Relaxed structures: Sc4AlN5

In Sc4AlN5, one Sc atom in 12 was replaced by Ti, Cd or Sn. All runs used one cell of 30 atoms, in which the atoms and the lattice relaxed.

Ti substituting for Sc in Sc4AlN5 (I4/m), 1 in 12, relaxed in r2SCAN (VASP):
30
Lattice="-6.9466 -0.0102 0 -0.0102 -6.9603 0 3.4784 3.4853 6.6545" pbc="T T T"
N -0.079 -6.936 0
Ti -2.081 -6.258 0
N -4.08 -5.528 0
Sc -6.268 -4.895 0
N -1.497 -4.206 0
Al -3.496 -3.521 0
N -5.475 -2.83 0
Sc -0.703 -2.07 0
N -2.785 -1.386 0
Sc -4.87 -0.699 0
N -1.996 0.663 2.146
Sc -4.169 -5.564 2.219
N 0.659 -4.952 2.216
Sc -1.41 -4.178 2.214
N -3.48 -3.483 2.186
Sc -5.547 -2.797 2.218
N -0.665 -2.009 2.216
Sc -2.782 -1.405 2.208
N -4.953 -0.672 2.216
Al 0.005 0.001 2.202
N -1.485 -4.147 4.439
Sc -0.691 -2.079 4.435
N -2.809 -1.477 4.439
Sc 2.068 -0.693 4.44
Sc -2.068 0.688 4.437
N -4.133 1.467 4.439
Sc 0.696 2.081 4.447
Al -3.473 -3.485 4.453
N 1.472 -2.813 4.508
N -0.002 0.002 4.468

Ti substituting for Sc in Sc4AlN5 (I4/m), 1 in 12, relaxed in PBEsol (VASP):
30
Lattice="-6.9073 -0.0068 0 -0.0068 -6.9136 0 3.457 3.4602 6.6075" pbc="T T T"
N -0.075 -6.89 0
Ti -2.071 -6.219 0
N -4.06 -5.497 0
Sc -6.231 -4.86 0
N -1.481 -4.181 0
Al -3.472 -3.485 0
N -5.452 -2.803 0
Sc -0.695 -2.057 0
N -2.767 -1.371 0
Sc -4.844 -0.689 0
N -1.993 0.662 2.13
Sc -4.14 -5.527 2.202
N 0.662 -4.909 2.2
Sc -1.396 -4.146 2.198
N -3.458 -3.458 2.179
Sc -5.517 -2.779 2.203
N -0.665 -2.005 2.2
Sc -2.769 -1.392 2.194
N -4.915 -0.67 2.201
Al 0.005 0 2.195
N -1.464 -4.123 4.407
Al -3.452 -3.46 4.412
Sc -0.683 -2.067 4.406
N -2.788 -1.456 4.407
Sc 2.061 -0.686 4.409
N -0.001 0.002 4.429
Sc -2.06 0.682 4.404
N -4.115 1.449 4.407
Sc 0.688 2.068 4.413
N 1.457 -2.791 4.477

Cd substituting for Sc in Sc4AlN5 (I4/m), 1 in 12, relaxed in r2SCAN (VASP):
30
Lattice="-7.0052 0.0052 0 0.0051 -7.0215 0 3.5001 3.5082 6.7116" pbc="T T T"
Cd -2.101 -6.338 0
N -4.244 -5.456 0
Sc -6.355 -4.941 0
N -1.464 -4.084 0
Al -3.507 -3.514 0
N -5.546 -2.829 0
Sc -0.699 -2.051 0
N -2.884 -1.616 0
Sc -4.905 -0.692 0
N -6.924 -0.021 0
Sc -4.19 -5.601 2.229
N 0.663 -5.002 2.236
Sc -1.414 -4.22 2.223
Sc -5.589 -2.806 2.22
N -0.669 -2.013 2.238
Sc -2.795 -1.409 2.23
N -4.948 -0.663 2.231
N -3.49 -3.521 2.27
Al 0.007 -0.001 2.288
N -2.013 0.666 2.343
Al -3.494 -3.509 4.424
N 1.492 -2.847 4.368
N 0.01 -0.013 4.441
N -1.443 -4.176 4.481
Sc -0.69 -2.093 4.483
N -2.842 -1.489 4.476
Sc 2.086 -0.712 4.488
Sc -2.089 0.702 4.492
N -4.175 1.5 4.474
Sc 0.705 2.1 4.481

Cd substituting for Sc in Sc4AlN5 (I4/m), 1 in 12, relaxed in PBEsol (VASP):
30
Lattice="-6.9654 0.0056 0 0.0055 -6.9828 0 3.4799 3.4886 6.663" pbc="T T T"
Cd -2.092 -6.302 0
N -4.231 -5.437 0
Sc -6.32 -4.909 0
N -1.443 -4.063 0
Al -3.492 -3.496 0
N -5.524 -2.809 0
Sc -0.693 -2.042 0
N -2.866 -1.603 0
Sc -4.873 -0.683 0
N -6.882 -0.023 0
Sc -4.162 -5.572 2.213
N 0.663 -4.966 2.22
Sc -1.404 -4.194 2.206
N -3.47 -3.502 2.245
Sc -5.558 -2.794 2.203
N -0.671 -2.011 2.221
Sc -2.782 -1.398 2.212
N -4.91 -0.662 2.214
Al 0.01 -0.001 2.262
N -2.01 0.667 2.332
N 1.475 -2.827 4.331
N -1.425 -4.157 4.449
Al -3.47 -3.49 4.401
N -2.822 -1.472 4.443
N 0.01 -0.014 4.418
N -4.156 1.484 4.442
Sc -0.682 -2.083 4.45
Sc 2.076 -0.705 4.457
Sc -2.078 0.695 4.46
Sc 0.698 2.091 4.451

Sn substituting for Sc in Sc4AlN5 (I4/m), 1 in 12, relaxed in r2SCAN (VASP):
30
Lattice="-6.9811 -0.0058 0 -0.0058 -7.0002 0 3.4935 3.503 6.6958" pbc="T T T"
N -0.031 -6.995 0
Sn -2.081 -6.297 0
N -4.133 -5.515 0
Sc -6.276 -4.914 0
N -1.507 -4.159 0
Al -3.513 -3.489 0
N -5.496 -2.841 0
Sc -0.703 -2.094 0
N -2.839 -1.486 0
Sc -4.916 -0.714 0
N 0.668 -4.972 2.228
Sc -1.403 -4.186 2.245
Sc -5.58 -2.808 2.234
N -0.67 -2.029 2.233
Sc -2.804 -1.424 2.241
N -4.974 -0.67 2.229
N -1.989 0.657 2.21
Sc -4.204 -5.585 2.251
N -3.495 -3.503 2.255
Al 0.021 -0.01 2.287
Al -3.473 -3.513 4.409
Sc -0.71 -2.082 4.445
N -0.001 0 4.44
N -1.487 -4.167 4.466
N 1.498 -2.84 4.486
N -2.82 -1.475 4.468
Sc 2.091 -0.683 4.451
Sc -2.087 0.695 4.462
N -4.157 1.468 4.462
Sc 0.69 2.079 4.455

Sn substituting for Sc in Sc4AlN5 (I4/m), 1 in 12, relaxed in PBEsol (VASP):
30
Lattice="-6.9424 -0.0039 0 -0.0039 -6.9615 0 3.4732 3.4827 6.6518" pbc="T T T"
N -0.021 -6.96 0
Sn -2.071 -6.265 0
N -4.122 -5.488 0
Sc -6.241 -4.881 0
N -1.485 -4.133 0
Al -3.494 -3.465 0
N -5.48 -2.818 0
Sc -0.696 -2.087 0
N -2.823 -1.478 0
Sc -4.888 -0.705 0
Sc -4.177 -5.555 2.236
N 0.669 -4.938 2.213
Sc -1.392 -4.16 2.23
N -3.474 -3.484 2.233
Sc -5.55 -2.793 2.219
N -0.67 -2.025 2.219
Sc -2.791 -1.415 2.227
N -4.935 -0.669 2.215
N -1.986 0.657 2.206
Al 0.022 -0.011 2.27
N -1.465 -4.147 4.437
Al -3.451 -3.493 4.382
N 1.484 -2.822 4.446
Sc -0.703 -2.072 4.416
N -2.8 -1.46 4.439
Sc 2.081 -0.678 4.421
N -0.001 -0.001 4.419
Sc -2.077 0.689 4.432
N -4.139 1.454 4.433
Sc 0.682 2.068 4.425
